Monoclinic Pd4Cu5 from first principles

This crystal was modelled from Pd4Ag5 (C2/m) by replacing Ag by Cu.

Structure relaxed by r2SCAN in the program VASP. Relaxed separately: PBEsol (GPAW) and the machine-learned potential PET-MAD-S 1.6.

Computing times, on virtual CPUs of a shared Intel Xeon server
Method | k-points | One run
r2SCAN (VASP) | 8×8×4 | not given
PBEsol (GPAW) | 8×8×4 | 2.3 min on 6 CPUs
PET-MAD-S 1.6 | n/a | under 1 s on 1 CPU
One run is the wall time to compute the 9-atom cell from scratch, at fixed geometry with those k-points, plus any analysis of its bands, orbitals and charges, which differs between methods.

Optical values are for the mean permittivity over polarisations, from direct transitions, broadened by 0.1 eV or more, and lack excitons, local fields and phonons. They have a k-mesh of their own (12×12×6), which can leave them a few per cent off. Free electrons have Gaussian fillings of 0.2 eV here, and an assumed damping of 0.1 eV. In tests on known metals, the reflectance of orange or red light was typically 5 points off, but up to 30 in coloured ones such as copper and gold. In tests on known crystals, the index and extinction at 193 nm were typically 0.1 off, and at times 0.6. The density of states is a broadened average over interpolated bands, and can be 20% or more from the value at the Fermi level itself.

data_Pd4Cu5
_symmetry_space_group_name_H-M 'C2/m'
_symmetry_Int_Tables_number 12
_cell_length_a 8.386
_cell_length_b 3.724
_cell_length_c 7.997
_cell_angle_alpha 90
_cell_angle_beta 108.21
_cell_angle_gamma 90
loop_
_atom_site_label
_atom_site_fract_x
_atom_site_fract_y
_atom_site_fract_z
Pd1 0.3431 0 0.1118
Pd2 0.3335 0 0.4426
Cu1 0 0 0
Cu2 0.0034 0 0.3314
Cu3 0.6691 0 0.2215

Property | r2SCAN | PBEsol | PET-MAD-S 1.6
Formation energy (eV/atom) | −0.102 | −0.088 | −0.103
Volume per atom (Å³) | 13.18 | 12.98 | 13.14
Reflectance at 589 nm (%) | 63.7 | 64.3 | n/a
Refractive index at 589 nm | 2.22 | 2.06 | n/a
Extinction coefficient at 193 nm | 1.62 | 1.60 | n/a
Bulk modulus (GPa) | n/a | n/a | 148
Density of states at E_F (states/eV per atom) | 0.36 | 0.44 | n/a

It has no band gap in r2SCAN, and the states at the Fermi level are mainly Pd d and Cu d.

At 0 K, PET-MAD-S 1.6 finds no imaginary vibration in a supercell of 72 atoms.